Relaxed structures: WO3

Biaxial strain was applied to WO3 in the (100) plane. Positive strain is tensile. The atoms and the rest of the lattice relaxed, so that the only stress is the imposed one.

WO3 (P21/c), -2.4% biaxial strain in the (100) plane, relaxed in PBEsol (VASP) (doubtful: the result may have an error that comes from the set-up or the analysis):
{"group": "P2_1/c", "cell": {"a": 7.702, "b": 7.318, "c": 7.511, "beta": 91.1}, "sites": [["O", "4e", 0.0105, 0.6991, 0.4947], ["O", "4e", 0.0239, 0.5014, 0.8001], ["O", "4e", 0.239, 0.2253, 0.7475], ["O", "4e", 0.2608, 0.7239, 0.248], ["O", "4e", 0.4752, 0.5029, 0.7005], ["O", "4e", 0.4892, 0.1996, 0.4944], ["W", "4e", 0.0299, 0.7462, 0.2287], ["W", "4e", 0.4692, 0.2488, 0.7289]]}

WO3 (P21/c), -1.2% biaxial strain in the (100) plane, relaxed in PBEsol (VASP) (doubtful: the result may have an error that comes from the set-up or the analysis):
{"group": "P2_1/c", "cell": {"a": 7.655, "b": 7.408, "c": 7.604, "beta": 90.8}, "sites": [["O", "4e", 0.0088, 0.7093, 0.4943], ["O", "4e", 0.0217, 0.5022, 0.7905], ["O", "4e", 0.2408, 0.2275, 0.7477], ["O", "4e", 0.259, 0.7263, 0.2477], ["O", "4e", 0.4772, 0.5028, 0.7111], ["O", "4e", 0.4908, 0.2105, 0.4942], ["W", "4e", 0.0252, 0.7427, 0.2257], ["W", "4e", 0.4734, 0.2478, 0.2261]]}

WO3 (P21/c), +1.2% biaxial strain in the (100) plane, relaxed in PBEsol (VASP) (doubtful: the result may have an error that comes from the set-up or the analysis):
{"group": "P2_1/c", "cell": {"a": 7.559, "b": 7.588, "c": 7.789, "beta": 90.16}, "sites": [["O", "4e", 0.0043, 0.7386, 0.4946], ["O", "4e", 0.0136, 0.501, 0.763], ["O", "4e", 0.2453, 0.2329, 0.7486], ["O", "4e", 0.2547, 0.7385, 0.2484], ["O", "4e", 0.4852, 0.5011, 0.7389], ["O", "4e", 0.4949, 0.2404, 0.4946], ["W", "4e", 0.0127, 0.7379, 0.2226], ["W", "4e", 0.4856, 0.2395, 0.2224]]}

WO3 (P21/c), +2.4% biaxial strain in the (100) plane, relaxed in PBEsol (VASP) (doubtful):
{"group": "P2_1/c", "cell": {"a": 7.509, "b": 7.678, "c": 7.881, "beta": 90.03}, "sites": [["O", "4e", 0.0001, 0.2447, 0.0043], ["O", "4e", 0.0022, 0.0012, 0.2578], ["O", "4e", 0.25, 0.2412, 0.75], ["O", "4e", 0.25, 0.7455, 0.75], ["O", "4e", 0.4979, 0.0013, 0.2422], ["O", "4e", 0.4999, 0.2447, 0.4957], ["W", "4e", 0.0002, 0.2366, 0.2795], ["W", "4e", 0.4998, 0.2367, 0.2205]]}

WO3 (P21/c), +2.4% biaxial strain in the (100) plane, other dimensions held, relaxed in PBEsol (VASP) (doubtful: the result may have an error that comes from the set-up or the analysis):
{"group": "P2_1/c", "cell": {"a": 7.623, "b": 7.678, "c": 7.881, "beta": 90.36}, "sites": [["O", "4e", 0.0012, 0.0002, 0.2544], ["O", "4e", 0.0047, 0.2478, 0.0026], ["O", "4e", 0.2464, 0.7476, 0.7513], ["O", "4e", 0.2536, 0.2467, 0.7518], ["O", "4e", 0.4962, 0.7475, 0.0026], ["O", "4e", 0.4996, 0.5003, 0.2546], ["W", "4e", 0.0139, 0.2366, 0.2771], ["W", "4e", 0.4864, 0.7367, 0.277]]}
